Relaxed structures: LaCo4Al

In LaCo4Al, one La atom in 6 was replaced by Sr, Zr or Ba. All runs used one cell of 36 atoms, in which the atoms and the lattice relaxed.

LaCo4Al (P-6m2), spin-polarized, relaxed in PBEsol:
{"group": "P-6m2", "cell": {"a": 5.116, "c": 3.814}, "sites": [["Al", "1c", "1/3", "2/3", 0], ["Co", "1e", "2/3", "1/3", 0], ["Co", "3k", 0.5045, 0.009, 0.5], ["La", "1a", 0, 0, 0]]}

Sr substituting for La in LaCo4Al (P-6m2), 1 in 6, spin-polarized, relaxed in PBEsol:
{"group": "R32", "cell": {"a": 8.869, "c": 22.892}, "sites": [["Al", "9d", 0, 0.6705, 0], ["Al", "9e", 0, 0.6666, 0.5], ["Co", "9d", 0, 0.3349, 0], ["Co", "9e", 0, 0.3325, 0.5], ["Co", "18f", 0.0005, 0.4974, 0.9167], ["Co", "18f", 0.0031, 0.4962, 0.25], ["Co", "18f", 0.0035, 0.4963, 0.417], ["La", "3b", 0, 0, 0.5], ["La", "6c", 0, 0, 0.1638], ["La", "6c", 0, 0, 0.3325], ["Sr", "3a", 0, 0, 0]]}

Sr substituting for La in LaCo4Al (P-6m2), 1 in 6, spin-polarized, relaxed in r2SCAN (doubtful):
{"group": "R32", "cell": {"a": 9.057, "c": 23.142}, "sites": [["Al", "9d", 0, 0.6703, 0], ["Al", "9e", 0, 0.6645, 0.5], ["Co", "9d", 0, 0.3399, 0], ["Co", "9e", 0, 0.3289, 0.5], ["Co", "18f", 0.0002, 0.5043, 0.0837], ["Co", "18f", 0.0028, 0.4894, 0.4169], ["Co", "18f", 0.0032, 0.4951, 0.2504], ["La", "3b", 0, 0, 0.5], ["La", "6c", 0, 0, 0.1607], ["La", "6c", 0, 0, 0.3306], ["Sr", "3a", 0, 0, 0]]}

Sr substituting for La in LaCo4Al (P-6m2), 1 in 6, spin-polarized, relaxed in HISS (doubtful):
{"group": "R32", "cell": {"a": 9.576, "c": 23.773}, "sites": [["Al", "9d", 0, 0.6633, 0], ["Al", "9e", 0, 0.6657, 0.5], ["Co", "9d", 0, 0.3342, 0], ["Co", "9e", 0, 0.34, 0.5], ["Co", "18f", 0.0019, 0.5056, 0.5834], ["Co", "18f", 0.0048, 0.4979, 0.25], ["Co", "18f", 0.0073, 0.4974, 0.084], ["La", "3b", 0, 0, 0.5], ["La", "6c", 0, 0, 0.1654], ["La", "6c", 0, 0, 0.3221], ["Sr", "3a", 0, 0, 0]]}

Zr substituting for La in LaCo4Al (P-6m2), 1 in 6, spin-polarized, relaxed in PBEsol:
{"group": "R32", "cell": {"a": 8.764, "c": 22.955}, "sites": [["Al", "9d", 0, 0.6775, 0], ["Al", "9e", 0, 0.6688, 0.5], ["Co", "9d", 0, 0.3131, 0], ["Co", "9e", 0, 0.3322, 0.5], ["Co", "18f", 0.0005, 0.4939, 0.0813], ["Co", "18f", 0.01, 0.5021, 0.7503], ["Co", "18f", 0.0106, 0.5023, 0.583], ["La", "3b", 0, 0, 0.5], ["La", "6c", 0, 0, 0.1696], ["La", "6c", 0, 0, 0.3343], ["Zr", "3a", 0, 0, 0]]}

Zr substituting for La in LaCo4Al (P-6m2), 1 in 6, spin-polarized, relaxed in r2SCAN (doubtful):
{"group": "R32", "cell": {"a": 8.927, "c": 23.293}, "sites": [["Al", "9d", 0, 0.6788, 0], ["Al", "9e", 0, 0.6687, 0.5], ["Co", "9d", 0, 0.3097, 0], ["Co", "9e", 0, 0.3299, 0.5], ["Co", "18f", 0.0012, 0.4916, 0.0815], ["Co", "18f", 0.0048, 0.5042, 0.7499], ["Co", "18f", 0.0057, 0.4983, 0.5828], ["La", "3b", 0, 0, 0.5], ["La", "6c", 0, 0, 0.1622], ["La", "6c", 0, 0, 0.3295], ["Zr", "3a", 0, 0, 0]]}

Zr substituting for La in LaCo4Al (P-6m2), 1 in 6, spin-polarized, relaxed in HISS (doubtful):
{"group": "R32", "cell": {"a": 9.462, "c": 23.751}, "sites": [["Al", "9d", 0, 0.6884, 0], ["Al", "9e", 0, 0.6742, 0.5], ["Co", "9d", 0, 0.2839, 0], ["Co", "9e", 0, 0.3227, 0.5], ["Co", "18f", 0.0051, 0.5022, 0.7508], ["Co", "18f", 0.0058, 0.4969, 0.0772], ["Co", "18f", 0.0099, 0.5059, 0.5803], ["La", "3b", 0, 0, 0.5], ["La", "6c", 0, 0, 0.1676], ["La", "6c", 0, 0, 0.3309], ["Zr", "3a", 0, 0, 0]]}

Zr substituting for La in LaCo4Al (P-6m2), 1 in 6, spin-polarized, relaxed in HSE06 (doubtful):
{"group": "R32", "cell": {"a": 9.433, "c": 23.152}, "sites": [["Al", "9d", 0, 0.6876, 0], ["Al", "9e", 0, 0.6734, 0.5], ["Co", "9d", 0, 0.2913, 0], ["Co", "9e", 0, 0.3219, 0.5], ["Co", "18f", 0.0032, 0.4982, 0.9218], ["Co", "18f", 0.0047, 0.4964, 0.5811], ["Co", "18f", 0.0051, 0.5012, 0.7509], ["La", "3b", 0, 0, 0.5], ["La", "6c", 0, 0, 0.1646], ["La", "6c", 0, 0, 0.335], ["Zr", "3a", 0, 0, 0]]}

Ba substituting for La in LaCo4Al (P-6m2), 1 in 6, spin-polarized, relaxed in PBEsol:
{"group": "R32", "cell": {"a": 8.908, "c": 22.861}, "sites": [["Al", "9d", 0, 0.6658, 0], ["Al", "9e", 0, 0.666, 0.5], ["Ba", "3a", 0, 0, 0], ["Co", "9d", 0, 0.3402, 0], ["Co", "9e", 0, 0.3331, 0.5], ["Co", "18f", 0.0006, 0.4978, 0.9161], ["Co", "18f", 0.0075, 0.4979, 0.2498], ["Co", "18f", 0.008, 0.4983, 0.4171], ["La", "3b", 0, 0, 0.5], ["La", "6c", 0, 0, 0.1633], ["La", "6c", 0, 0, 0.3323]]}

Ba substituting for La in LaCo4Al (P-6m2), 1 in 6, spin-polarized, relaxed in r2SCAN (doubtful):
{"group": "R32", "cell": {"a": 9.118, "c": 23.102}, "sites": [["Al", "9d", 0, 0.6662, 0], ["Al", "9e", 0, 0.6635, 0.5], ["Ba", "3a", 0, 0, 0], ["Co", "9d", 0, 0.3479, 0], ["Co", "9e", 0, 0.3288, 0.5], ["Co", "18f", 0.0001, 0.5063, 0.916], ["Co", "18f", 0.0057, 0.4878, 0.4171], ["Co", "18f", 0.0066, 0.4963, 0.25], ["La", "3b", 0, 0, 0.5], ["La", "6c", 0, 0, 0.1624], ["La", "6c", 0, 0, 0.3321]]}
